Sc8In (I4/mmm)

This crystal was built from Ti8In (I4/mmm) by replacing Ti by Sc.

The geometry is from r2SCAN (our DFT code, 500 eV cutoff) under symmetry constraints. Single-point runs followed with LDA (VASP). Values from PBEsol (our DFT code) and the machine-learned potential PET-OMat-S follow a separate relaxation.

Computing times, on virtual CPUs of a shared AMD EPYC server
Method | k-points | One run
r2SCAN (our DFT code) | 8×8×8 | 84 s on 1 CPU
PBEsol (our DFT code) | 8×8×8 | 47 s on 1 CPU
LDA (VASP) | 8×8×8 | not given
r2SCAN (our DFT code, second run) | 8×8×8 | 43 s on 1 CPU
PET-OMat-S | n/a | under 1 s on 1 CPU
One run is the wall time to compute the 9-atom cell from scratch, at fixed geometry with those k-points, plus any analysis of its bands, orbitals and charges, which differs between methods.

The density of states is a broadened average over interpolated bands, and can be 20% or more from the value at the Fermi level itself.

The crystal is tetragonal (I4/mmm). Its primitive cell in POSCAR format:
Sc8In
1.0
-4.9203 4.9203 2.2581
4.9203 -4.9203 2.2581
4.9203 4.9203 -2.2581
Sc In
8 1
Direct
0.3372 0.3372 0.6744
0.6628 0.6628 0.3256
0.3372 0.6628 0
0.6628 0.3372 0
0 0.3347 0.3347
0 0.6653 0.6653
0.3347 0 0.3347
0.6653 0 0.6653
0 0 0

Property | r2SCAN | PBEsol | PET-OMat-S | LDA
Formation energy (eV/atom) | −0.110 | −0.098 | −0.086 | n/a
Volume per atom (Å³) | 24.30 | 23.17 | 24.16 | n/a
Bulk modulus (GPa) | n/a | 60 | 55 | n/a
Density of states at E_F (states/eV per atom) | 1.61 | 1.73 | n/a | 1.84
Shear modulus (GPa) | n/a | 28 | 24 | n/a
Debye temperature from elasticity (K) | n/a | 318 | 296 | n/a
Highest phonon at Γ (cm⁻¹) | 212 | 211 | 203 | n/a

It has no band gap in r2SCAN, and the states at the Fermi level are mainly Sc d.

At 0 K, r2SCAN finds no imaginary vibration at the zone centre.